Relaxed structures: AsP3

In a sheet of AsP3, one As atom in 12 was replaced by Se, Te or Pb. All runs used one cell of 48 atoms, in which the atoms and the in-plane lattice relaxed.

A sheet of AsP3, relaxed in HSE06:
48
Lattice="-9.9676 11.5919 0 -9.9676 -11.5919 0 0 0 14.3245" pbc="T T F"
P -9.968 -9.627 6.5
P -11.629 -6.676 6.498
P -8.306 -6.676 6.498
P -16.613 -3.831 6.5
P -13.29 -3.831 6.5
P -9.968 -3.831 6.5
P -6.645 -3.831 6.5
P -3.323 -3.831 6.5
P -18.274 -0.88 6.498
P -14.951 -0.88 6.498
P -11.629 -0.88 6.498
P -8.306 -0.88 6.498
P -4.984 -0.88 6.498
P -1.661 -0.88 6.498
P -16.613 1.964 6.5
P -13.29 1.964 6.5
P -9.968 1.964 6.5
P -6.645 1.964 6.5
P -3.323 1.964 6.5
P -14.951 4.916 6.498
P -11.629 4.916 6.498
P -8.306 4.916 6.498
P -4.984 4.916 6.498
P -9.968 7.76 6.5
P -14.951 -4.78 7.689
P -11.629 -4.78 7.689
P -8.306 -4.78 7.689
P -4.984 -4.78 7.689
P -18.274 1.016 7.689
P -14.951 1.016 7.689
P -11.629 1.016 7.689
P -8.306 1.016 7.689
P -4.984 1.016 7.689
P -1.661 1.016 7.689
P -11.629 6.812 7.689
P -8.306 6.812 7.689
As -13.29 -7.659 7.828
As -9.968 -7.659 7.828
As -6.645 -7.659 7.828
As -16.613 -1.863 7.828
As -13.29 -1.863 7.828
As -9.968 -1.863 7.828
As -6.645 -1.863 7.828
As -3.323 -1.863 7.828
As -13.29 3.933 7.828
As -9.968 3.933 7.828
As -6.645 3.933 7.828
As -9.968 9.729 7.828

A sheet of AsP3, relaxed in PBEsol:
48
Lattice="-9.8964 11.5311 0 -9.8964 -11.5311 0 0 0 14.3245" pbc="T T F"
P -9.896 -9.576 6.489
P -11.546 -6.642 6.485
P -8.247 -6.642 6.485
P -16.494 -3.81 6.489
P -13.195 -3.81 6.489
P -9.896 -3.81 6.489
P -6.598 -3.81 6.489
P -3.299 -3.81 6.489
P -18.143 -0.876 6.485
P -14.845 -0.876 6.485
P -11.546 -0.876 6.485
P -8.247 -0.876 6.485
P -4.948 -0.876 6.485
P -1.649 -0.876 6.485
P -16.494 1.955 6.489
P -13.195 1.955 6.489
P -9.896 1.955 6.489
P -6.598 1.955 6.489
P -3.299 1.955 6.489
P -14.845 4.889 6.485
P -11.546 4.889 6.485
P -8.247 4.889 6.485
P -4.948 4.889 6.485
P -9.896 7.721 6.489
P -14.845 -4.756 7.699
P -11.546 -4.756 7.699
P -8.247 -4.756 7.699
P -4.948 -4.756 7.699
P -18.143 1.009 7.699
P -14.845 1.009 7.699
P -11.546 1.009 7.699
P -8.247 1.009 7.699
P -4.948 1.009 7.699
P -1.649 1.009 7.699
P -11.546 6.775 7.699
P -8.247 6.775 7.699
As -13.195 -7.617 7.842
As -9.896 -7.617 7.842
As -6.598 -7.617 7.842
As -16.494 -1.852 7.842
As -13.195 -1.852 7.842
As -9.896 -1.852 7.842
As -6.598 -1.852 7.842
As -3.299 -1.852 7.842
As -13.195 3.914 7.842
As -9.896 3.914 7.842
As -6.598 3.914 7.842
As -9.896 9.679 7.842

A sheet of AsP3, relaxed in r2SCAN:
48
Lattice="-10.0117 11.6435 0 -10.0117 -11.6435 0 0 0 14.3245" pbc="T T F"
P -10.012 -9.67 6.497
P -11.68 -6.706 6.498
P -8.343 -6.706 6.498
P -16.686 -3.848 6.497
P -13.349 -3.848 6.497
P -10.012 -3.848 6.497
P -6.674 -3.848 6.497
P -3.337 -3.848 6.497
P -18.355 -0.885 6.498
P -15.018 -0.885 6.498
P -11.68 -0.885 6.498
P -8.343 -0.885 6.498
P -5.006 -0.885 6.498
P -1.669 -0.885 6.498
P -16.686 1.974 6.497
P -13.349 1.974 6.497
P -10.012 1.974 6.497
P -6.674 1.974 6.497
P -3.337 1.974 6.497
P -15.018 4.937 6.498
P -11.68 4.937 6.498
P -8.343 4.937 6.498
P -5.006 4.937 6.498
P -10.012 7.795 6.497
P -15.018 -4.801 7.69
P -11.68 -4.801 7.69
P -8.343 -4.801 7.69
P -5.006 -4.801 7.69
P -18.355 1.021 7.69
P -15.018 1.021 7.69
P -11.68 1.021 7.69
P -8.343 1.021 7.69
P -5.006 1.021 7.69
P -1.669 1.021 7.69
P -11.68 6.843 7.69
P -8.343 6.843 7.69
As -13.349 -7.693 7.83
As -10.012 -7.693 7.83
As -6.674 -7.693 7.83
As -16.686 -1.871 7.83
As -13.349 -1.871 7.83
As -10.012 -1.871 7.83
As -6.674 -1.871 7.83
As -3.337 -1.871 7.83
As -13.349 3.951 7.83
As -10.012 3.951 7.83
As -6.674 3.951 7.83
As -10.012 9.772 7.83

A sheet of AsP3, relaxed in r2SCAN+rVV10:
48
Lattice="-9.9815 11.6105 0 -9.9815 -11.6105 0 0 0 14.3245" pbc="T T F"
P -9.981 -9.642 6.496
P -11.645 -6.688 6.496
P -8.318 -6.688 6.496
P -16.636 -3.837 6.496
P -13.309 -3.837 6.496
P -9.981 -3.837 6.496
P -6.654 -3.837 6.496
P -3.327 -3.837 6.496
P -18.299 -0.883 6.496
P -14.972 -0.883 6.496
P -11.645 -0.883 6.496
P -8.318 -0.883 6.496
P -4.991 -0.883 6.496
P -1.664 -0.883 6.496
P -16.636 1.969 6.496
P -13.309 1.969 6.496
P -9.981 1.969 6.496
P -6.654 1.969 6.496
P -3.327 1.969 6.496
P -14.972 4.923 6.496
P -11.645 4.923 6.496
P -8.318 4.923 6.496
P -4.991 4.923 6.496
P -9.981 7.774 6.496
P -14.972 -4.787 7.691
P -11.645 -4.787 7.691
P -8.318 -4.787 7.691
P -4.991 -4.787 7.691
P -18.299 1.018 7.691
P -14.972 1.018 7.691
P -11.645 1.018 7.691
P -8.318 1.018 7.691
P -4.991 1.018 7.691
P -1.664 1.018 7.691
P -11.645 6.823 7.691
P -8.318 6.823 7.691
As -13.309 -7.671 7.832
As -9.981 -7.671 7.832
As -6.654 -7.671 7.832
As -16.636 -1.866 7.832
As -13.309 -1.866 7.832
As -9.981 -1.866 7.832
As -6.654 -1.866 7.832
As -3.327 -1.866 7.832
As -13.309 3.939 7.832
As -9.981 3.939 7.832
As -6.654 3.939 7.832
As -9.981 9.745 7.832

Se substituting for As in a sheet of AsP3, 1 in 12, spin-polarized, relaxed in HSE06:
48
Lattice="-9.9549 11.6309 0 -9.9549 -11.6309 0 0 0 14.3245" pbc="T T F"
P -9.955 -9.877 6.253
P -18.227 -0.92 6.426
P -1.683 -0.92 6.426
P -9.955 1.967 6.442
P -11.628 4.936 6.438
P -8.282 4.936 6.438
P -9.955 7.77 6.444
P -16.572 -3.864 6.481
P -3.338 -3.864 6.481
P -13.272 -3.836 6.529
P -6.638 -3.836 6.529
P -14.942 -0.885 6.464
P -11.608 -0.885 6.489
P -8.302 -0.885 6.489
P -4.968 -0.885 6.464
P -16.604 1.996 6.481
P -13.288 1.966 6.454
P -6.622 1.966 6.454
P -3.306 1.996 6.481
P -14.997 4.942 6.524
P -4.913 4.942 6.524
P -9.955 -3.856 6.628
P -11.547 -6.69 6.77
P -8.363 -6.69 6.77
P -18.295 0.996 7.574
P -14.946 1.014 7.649
P -11.616 1.034 7.645
P -8.294 1.034 7.645
P -4.964 1.014 7.649
P -1.615 0.996 7.574
P -11.611 6.824 7.644
P -8.299 6.824 7.644
P -14.93 -4.791 7.709
P -4.98 -4.791 7.709
As -9.955 9.758 7.749
P -11.664 -4.725 7.825
P -8.246 -4.725 7.825
As -16.589 -1.89 7.797
As -3.321 -1.89 7.797
As -13.287 -1.841 7.816
As -6.623 -1.841 7.816
As -13.278 3.94 7.779
As -9.955 3.945 7.757
As -6.631 3.94 7.779
As -9.955 -1.824 7.861
As -16.574 3.894 7.923
As -3.336 3.894 7.923
Se -9.955 -7.45 8.219

Se substituting for As in a sheet of AsP3, 1 in 12, spin-polarized, relaxed in PBEsol:
48
Lattice="-9.8837 11.5528 0 -9.8837 -11.5528 0 0 0 14.3245" pbc="T T F"
P -9.884 -9.793 6.317
P -18.106 -0.883 6.441
P -1.662 -0.883 6.441
P -13.191 1.949 6.439
P -6.576 1.949 6.439
P -9.884 1.953 6.422
P -11.541 4.909 6.412
P -8.226 4.909 6.412
P -9.884 7.737 6.434
P -16.456 -3.829 6.462
P -13.177 -3.816 6.506
P -6.59 -3.816 6.506
P -3.312 -3.829 6.462
P -14.835 -0.88 6.454
P -11.522 -0.885 6.469
P -8.246 -0.885 6.469
P -4.932 -0.88 6.454
P -16.484 1.978 6.496
P -3.283 1.978 6.496
P -14.89 4.909 6.495
P -4.877 4.909 6.495
P -9.884 -3.84 6.603
P -11.474 -6.664 6.731
P -8.293 -6.664 6.731
P -18.152 1.002 7.644
P -11.529 1.024 7.65
P -8.238 1.024 7.65
P -1.615 1.002 7.644
P -11.526 6.782 7.647
P -8.241 6.782 7.647
P -14.827 -4.76 7.708
P -4.94 -4.76 7.708
P -14.826 1.003 7.671
P -4.941 1.003 7.671
P -11.576 -4.71 7.82
P -8.191 -4.71 7.82
As -16.466 -1.878 7.817
As -3.301 -1.878 7.817
As -13.189 -1.835 7.824
As -6.579 -1.835 7.824
As -13.179 3.918 7.778
As -9.884 3.922 7.76
As -6.588 3.918 7.778
As -9.884 9.703 7.784
As -9.884 -1.819 7.867
As -16.443 3.876 7.937
As -3.324 3.876 7.937
Se -9.884 -7.437 8.196

Se substituting for As in a sheet of AsP3, 1 in 12, spin-polarized, relaxed in r2SCAN:
48
Lattice="-9.9988 11.6849 0 -9.9988 -11.6849 0 0 0 14.3245" pbc="T T F"
P -9.999 -9.926 6.245
P -18.307 -0.927 6.422
P -1.69 -0.927 6.422
P -9.999 1.976 6.445
P -11.679 4.957 6.44
P -8.319 4.957 6.44
P -9.999 7.804 6.439
P -16.644 -3.883 6.479
P -13.331 -3.852 6.53
P -6.667 -3.852 6.53
P -3.353 -3.883 6.479
P -15.007 -0.889 6.464
P -11.659 -0.889 6.494
P -8.338 -0.889 6.494
P -4.991 -0.889 6.464
P -16.677 2.004 6.473
P -13.346 1.976 6.455
P -6.651 1.976 6.455
P -3.32 2.004 6.473
P -15.061 4.964 6.524
P -4.937 4.964 6.524
P -9.999 -3.87 6.627
P -11.601 -6.716 6.762
P -8.397 -6.716 6.762
P -18.377 1 7.567
P -15.014 1.019 7.65
P -4.983 1.019 7.65
P -1.621 1 7.567
P -11.662 6.856 7.645
P -8.336 6.856 7.645
P -14.996 -4.815 7.712
P -5.001 -4.815 7.712
P -11.668 1.04 7.652
P -8.329 1.04 7.652
As -9.999 9.801 7.747
P -11.714 -4.747 7.828
P -8.283 -4.747 7.828
As -16.663 -1.899 7.797
As -3.335 -1.899 7.797
As -13.347 -1.849 7.821
As -6.651 -1.849 7.821
As -13.337 3.959 7.785
As -9.999 3.964 7.763
As -6.66 3.959 7.785
As -6.652 -7.772 7.921
As -9.999 -1.832 7.869
As -3.347 3.913 7.921
Se -9.999 -7.487 8.21

Se substituting for As in a sheet of AsP3, 1 in 12, spin-polarized, relaxed in r2SCAN+rVV10:
48
Lattice="-9.9694 11.6476 0 -9.9694 -11.6476 0 0 0 14.3245" pbc="T T F"
P -9.969 -9.884 6.241
P -18.253 -0.92 6.413
P -1.686 -0.92 6.413
P -9.969 1.969 6.445
P -11.645 4.94 6.435
P -8.294 4.94 6.435
P -9.969 7.782 6.43
P -16.595 -3.868 6.474
P -3.344 -3.868 6.474
P -13.29 -3.841 6.531
P -6.649 -3.841 6.531
P -14.96 -0.888 6.462
P -11.624 -0.889 6.498
P -8.315 -0.889 6.498
P -4.978 -0.888 6.462
P -16.625 2.001 6.473
P -13.305 1.97 6.455
P -6.633 1.97 6.455
P -3.314 2.001 6.473
P -15.017 4.948 6.523
P -4.922 4.948 6.523
P -9.969 -3.86 6.633
P -11.567 -6.7 6.765
P -8.372 -6.7 6.765
P -18.323 1.001 7.565
P -1.615 1.001 7.565
P -11.626 6.836 7.64
P -8.313 6.836 7.64
P -14.954 -4.798 7.713
P -4.984 -4.798 7.713
P -14.969 1.015 7.652
P -11.633 1.036 7.656
P -8.305 1.036 7.656
P -4.97 1.015 7.652
As -9.969 9.773 7.74
P -11.68 -4.736 7.835
P -8.259 -4.736 7.835
As -16.616 -1.891 7.794
As -3.323 -1.891 7.794
As -13.308 -1.845 7.826
As -6.63 -1.845 7.826
As -13.296 3.947 7.785
As -6.643 3.947 7.785
As -9.969 3.953 7.762
As -9.969 -1.827 7.877
As -16.598 3.899 7.926
As -3.341 3.899 7.926
Se -9.969 -7.474 8.216

Te substituting for As in a sheet of AsP3, 1 in 12, spin-polarized, relaxed in HSE06:
48
Lattice="-9.982 11.6308 0 -9.982 -11.6308 0 0 0 14.3245" pbc="T T F"
P -9.982 -9.832 6.322
P -16.616 -3.86 6.448
P -3.348 -3.86 6.448
P -18.274 -0.903 6.412
P -1.69 -0.903 6.412
P -13.319 1.961 6.443
P -9.982 1.96 6.427
P -6.645 1.961 6.443
P -11.65 4.934 6.397
P -8.314 4.934 6.397
P -9.982 7.78 6.402
P -13.306 -3.835 6.53
P -6.658 -3.835 6.53
P -14.98 -0.881 6.45
P -11.637 -0.895 6.492
P -8.328 -0.895 6.492
P -4.984 -0.881 6.45
P -16.65 2.001 6.5
P -3.314 2.001 6.5
P -15.012 4.937 6.504
P -4.952 4.937 6.504
P -9.982 -3.875 6.663
P -11.623 -6.688 6.82
P -8.341 -6.688 6.82
P -18.334 0.988 7.599
P -14.979 1.012 7.644
P -11.645 1.033 7.636
P -8.319 1.033 7.636
P -4.985 1.012 7.644
P -1.63 0.988 7.599
P -11.637 6.827 7.599
P -8.327 6.827 7.599
P -14.986 -4.793 7.686
P -4.978 -4.793 7.686
As -9.982 3.952 7.724
As -9.982 9.76 7.72
As -16.637 -1.892 7.771
As -3.327 -1.892 7.771
As -13.333 -1.838 7.811
As -6.631 -1.838 7.811
As -13.287 3.947 7.753
As -6.677 3.947 7.753
P -11.714 -4.715 7.859
P -8.25 -4.715 7.859
As -9.982 -1.826 7.872
As -16.556 3.9 7.935
As -3.408 3.9 7.935
Te -9.982 -7.54 8.474

Te substituting for As in a sheet of AsP3, 1 in 12, spin-polarized, relaxed in PBEsol:
48
Lattice="-9.9127 11.5569 0 -9.9127 -11.5569 0 0 0 14.3245" pbc="T T F"
P -9.913 -9.77 6.36
P -16.502 -3.829 6.441
P -3.323 -3.829 6.441
P -18.155 -0.876 6.436
P -14.879 -0.875 6.446
P -4.947 -0.875 6.446
P -1.671 -0.876 6.436
P -13.225 1.946 6.433
P -9.913 1.948 6.415
P -6.6 1.946 6.433
P -11.564 4.909 6.386
P -8.261 4.909 6.386
P -9.913 7.747 6.409
P -13.218 -3.814 6.51
P -6.608 -3.814 6.51
P -11.553 -0.893 6.473
P -8.272 -0.893 6.473
P -16.537 1.983 6.506
P -3.288 1.983 6.506
P -14.901 4.904 6.477
P -4.924 4.904 6.477
P -9.913 -3.855 6.632
P -11.566 -6.646 6.742
P -8.259 -6.646 6.742
P -11.561 1.022 7.646
P -8.264 1.022 7.646
P -11.556 6.786 7.618
P -8.269 6.786 7.618
P -14.883 -4.766 7.69
P -4.942 -4.766 7.69
P -18.198 0.992 7.659
P -14.867 1.005 7.667
P -4.958 1.005 7.667
P -1.628 0.992 7.659
As -9.913 3.93 7.741
P -11.625 -4.703 7.846
P -8.201 -4.703 7.846
As -16.513 -1.883 7.803
As -3.312 -1.883 7.803
As -13.237 -1.829 7.823
As -6.588 -1.829 7.823
As -13.192 3.925 7.762
As -6.634 3.925 7.762
As -9.913 9.706 7.768
As -9.913 -1.821 7.877
As -16.439 3.886 7.934
As -3.387 3.886 7.934
Te -9.913 -7.53 8.383

Te substituting for As in a sheet of AsP3, 1 in 12, spin-polarized, relaxed in r2SCAN:
48
Lattice="-10.027 11.6851 0 -10.027 -11.6851 0 0 0 14.3245" pbc="T T F"
P -10.027 -9.877 6.32
P -16.691 -3.879 6.448
P -3.363 -3.879 6.448
P -18.357 -0.91 6.411
P -15.048 -0.885 6.449
P -5.006 -0.885 6.449
P -1.697 -0.91 6.411
P -13.379 1.971 6.441
P -10.027 1.97 6.426
P -6.675 1.971 6.441
P -11.702 4.957 6.402
P -8.352 4.957 6.402
P -10.027 7.815 6.402
P -13.368 -3.854 6.529
P -6.686 -3.854 6.529
P -11.689 -0.898 6.49
P -8.364 -0.898 6.49
P -16.726 2.01 6.494
P -3.328 2.01 6.494
P -15.077 4.959 6.506
P -4.977 4.959 6.506
P -10.027 -3.89 6.659
P -11.68 -6.714 6.815
P -8.373 -6.714 6.815
P -18.417 0.99 7.595
P -15.047 1.017 7.645
P -11.698 1.037 7.638
P -8.356 1.037 7.638
P -5.007 1.017 7.645
P -1.636 0.99 7.595
P -11.69 6.859 7.604
P -8.364 6.859 7.604
P -15.054 -4.815 7.69
P -5 -4.815 7.69
As -10.027 3.969 7.729
As -10.027 9.804 7.722
As -16.711 -1.901 7.773
As -3.342 -1.901 7.773
As -13.393 -1.846 7.812
As -6.661 -1.846 7.812
As -13.348 3.964 7.758
As -6.706 3.964 7.758
P -11.766 -4.736 7.86
P -8.288 -4.736 7.86
As -10.027 -1.833 7.873
As -16.632 3.919 7.935
As -3.422 3.919 7.935
Te -10.027 -7.579 8.466

Te substituting for As in a sheet of AsP3, 1 in 12, spin-polarized, relaxed in r2SCAN+rVV10:
48
Lattice="-9.9973 11.6486 0 -9.9973 -11.6486 0 0 0 14.3245" pbc="T T F"
P -9.997 -9.837 6.325
P -16.641 -3.865 6.444
P -3.354 -3.865 6.444
P -18.303 -0.904 6.41
P -15.003 -0.883 6.447
P -4.992 -0.883 6.447
P -1.692 -0.904 6.41
P -13.339 1.965 6.439
P -9.997 1.964 6.423
P -6.655 1.965 6.439
P -11.668 4.941 6.396
P -8.327 4.941 6.396
P -9.997 7.794 6.397
P -13.327 -3.843 6.527
P -6.667 -3.843 6.527
P -11.654 -0.898 6.488
P -8.34 -0.898 6.488
P -16.676 2.005 6.497
P -3.319 2.005 6.497
P -15.033 4.943 6.504
P -4.962 4.943 6.504
P -9.997 -3.88 6.659
P -11.645 -6.698 6.816
P -8.35 -6.698 6.816
P -18.362 0.99 7.601
P -15.001 1.013 7.647
P -11.663 1.034 7.638
P -8.332 1.034 7.638
P -4.994 1.013 7.647
P -1.632 0.99 7.601
P -11.655 6.839 7.602
P -8.34 6.839 7.602
P -15.01 -4.8 7.69
P -4.984 -4.8 7.69
As -9.997 3.958 7.728
As -9.997 9.775 7.723
As -16.662 -1.894 7.774
As -3.332 -1.894 7.774
As -13.353 -1.842 7.813
As -6.642 -1.842 7.813
As -13.307 3.952 7.758
As -6.688 3.952 7.758
P -11.73 -4.723 7.862
P -8.264 -4.723 7.862
As -9.997 -1.828 7.874
As -16.581 3.907 7.939
As -3.413 3.907 7.939
Te -9.997 -7.56 8.473

Pb substituting for As in a sheet of AsP3, 1 in 12, spin-polarized, relaxed in HSE06:
48
Lattice="-9.9107 11.6552 0 -9.9107 -11.6552 0 0 0 14.3245" pbc="T T F"
P -11.51 -6.62 6.401
P -8.312 -6.62 6.401
P -9.911 -9.738 6.522
P -16.498 -3.882 6.501
P -3.324 -3.882 6.501
P -13.231 -3.798 6.493
P -9.911 -3.792 6.477
P -6.59 -3.798 6.493
P -18.152 -0.943 6.471
P -14.882 -0.866 6.498
P -11.569 -0.858 6.504
P -8.253 -0.858 6.504
P -4.939 -0.866 6.498
P -1.67 -0.943 6.471
P -16.566 1.956 6.473
P -13.235 1.986 6.496
P -9.911 1.985 6.492
P -6.587 1.986 6.496
P -3.256 1.956 6.473
P -11.585 4.942 6.499
P -8.236 4.942 6.499
P -14.918 4.953 6.506
P -4.904 4.953 6.506
P -9.911 7.77 6.493
P -11.563 -4.784 7.632
P -8.258 -4.784 7.632
P -14.834 -4.81 7.701
P -4.988 -4.81 7.701
P -18.177 0.946 7.661
P -1.644 0.946 7.661
P -14.897 1.04 7.681
P -11.571 1.042 7.686
P -8.25 1.042 7.686
P -4.924 1.04 7.681
P -11.57 6.834 7.692
P -8.251 6.834 7.692
As -13.086 -7.712 7.772
As -6.735 -7.712 7.772
As -16.509 -1.91 7.822
As -3.312 -1.91 7.822
As -13.227 -1.839 7.836
As -9.911 -1.845 7.833
As -6.595 -1.839 7.836
As -13.249 3.948 7.835
As -9.911 3.948 7.822
As -6.572 3.948 7.835
As -9.911 9.749 7.801
Pb -9.911 -7.771 8.425

Pb substituting for As in a sheet of AsP3, 1 in 12, spin-polarized, relaxed in PBEsol:
48
Lattice="-9.8273 11.5871 0 -9.8273 -11.5871 0 0 0 14.3245" pbc="T T F"
P -11.419 -6.592 6.414
P -8.235 -6.592 6.414
P -17.994 -0.927 6.446
P -1.661 -0.927 6.446
P -9.827 -9.659 6.49
P -16.354 -3.853 6.477
P -3.3 -3.853 6.477
P -13.114 -3.776 6.493
P -9.827 -3.781 6.499
P -6.541 -3.776 6.493
P -14.754 -0.86 6.485
P -11.467 -0.863 6.509
P -8.188 -0.863 6.509
P -4.9 -0.86 6.485
P -16.42 1.955 6.467
P -13.12 1.97 6.483
P -9.827 1.967 6.476
P -6.535 1.97 6.483
P -3.235 1.955 6.467
P -14.792 4.921 6.482
P -11.488 4.916 6.463
P -8.167 4.916 6.463
P -4.863 4.921 6.482
P -9.827 7.734 6.459
P -14.713 -4.789 7.708
P -11.474 -4.771 7.671
P -8.181 -4.771 7.671
P -4.941 -4.789 7.708
P -18.03 0.95 7.662
P -14.77 1.031 7.696
P -11.471 1.034 7.703
P -8.183 1.034 7.703
P -4.884 1.031 7.696
P -1.624 0.95 7.662
P -11.47 6.795 7.683
P -8.185 6.795 7.683
As -12.994 -7.667 7.804
As -6.661 -7.667 7.804
As -16.372 -1.9 7.831
As -3.283 -1.9 7.831
As -13.129 3.927 7.838
As -9.827 3.928 7.819
As -6.525 3.927 7.838
As -9.827 9.698 7.798
As -13.123 -1.832 7.862
As -9.827 -1.844 7.876
As -6.532 -1.832 7.862
Pb -9.827 -7.712 8.414

Pb substituting for As in a sheet of AsP3, 1 in 12, spin-polarized, relaxed in r2SCAN:
48
Lattice="-9.9567 11.705 0 -9.9567 -11.705 0 0 0 14.3245" pbc="T T F"
P -11.575 -6.653 6.413
P -8.338 -6.653 6.413
P -9.957 -9.78 6.508
P -16.576 -3.894 6.495
P -3.337 -3.894 6.495
P -13.293 -3.813 6.495
P -9.957 -3.815 6.477
P -6.62 -3.813 6.495
P -18.234 -0.943 6.468
P -14.95 -0.871 6.501
P -11.622 -0.865 6.509
P -8.291 -0.865 6.509
P -4.964 -0.871 6.501
P -1.68 -0.943 6.468
P -16.639 1.969 6.471
P -13.295 1.993 6.495
P -9.957 1.991 6.49
P -6.619 1.993 6.495
P -3.274 1.969 6.471
P -14.978 4.974 6.499
P -11.636 4.963 6.493
P -8.277 4.963 6.493
P -4.935 4.974 6.499
P -9.957 7.806 6.482
P -11.619 -4.808 7.638
P -8.294 -4.808 7.638
P -14.908 -4.831 7.7
P -5.005 -4.831 7.7
P -18.264 0.956 7.657
P -14.966 1.045 7.685
P -11.624 1.045 7.691
P -8.289 1.045 7.691
P -4.947 1.045 7.685
P -1.649 0.956 7.657
P -11.622 6.864 7.687
P -8.292 6.864 7.687
As -13.163 -7.742 7.778
As -6.751 -7.742 7.778
As -16.588 -1.917 7.825
As -9.957 -1.86 7.839
As -3.325 -1.917 7.825
As -13.29 -1.849 7.843
As -6.624 -1.849 7.843
As -13.306 3.967 7.834
As -9.957 3.965 7.821
As -6.608 3.967 7.834
As -9.957 9.792 7.797
Pb -9.957 -7.809 8.419

Pb substituting for As in a sheet of AsP3, 1 in 12, spin-polarized, relaxed in r2SCAN+rVV10:
48
Lattice="-9.9267 11.6713 0 -9.9267 -11.6713 0 0 0 14.3245" pbc="T T F"
P -11.542 -6.635 6.394
P -8.311 -6.635 6.394
P -9.927 -9.752 6.498
P -16.527 -3.882 6.501
P -3.326 -3.882 6.501
P -13.255 -3.802 6.488
P -9.927 -3.802 6.464
P -6.599 -3.802 6.488
P -18.18 -0.943 6.474
P -14.906 -0.869 6.501
P -11.588 -0.862 6.503
P -8.265 -0.862 6.503
P -4.947 -0.869 6.501
P -1.674 -0.943 6.474
P -16.588 1.963 6.469
P -13.255 1.989 6.496
P -9.927 1.988 6.492
P -6.599 1.989 6.496
P -3.265 1.963 6.469
P -11.601 4.949 6.501
P -8.252 4.949 6.501
P -14.932 4.958 6.499
P -4.921 4.958 6.499
P -9.927 7.785 6.494
P -11.582 -4.797 7.626
P -8.271 -4.797 7.626
P -14.86 -4.818 7.702
P -4.994 -4.818 7.702
P -18.211 0.957 7.657
P -14.922 1.042 7.687
P -11.589 1.04 7.693
P -8.265 1.04 7.693
P -4.932 1.042 7.687
P -1.642 0.957 7.657
P -11.588 6.844 7.699
P -8.266 6.844 7.699
As -13.118 -7.719 7.774
As -6.735 -7.719 7.774
As -16.537 -1.911 7.832
As -9.927 -1.857 7.833
As -3.317 -1.911 7.832
As -13.248 -1.845 7.842
As -6.605 -1.845 7.842
As -13.268 3.954 7.842
As -9.927 3.952 7.831
As -6.586 3.954 7.842
As -9.927 9.766 7.809
Pb -9.927 -7.78 8.403
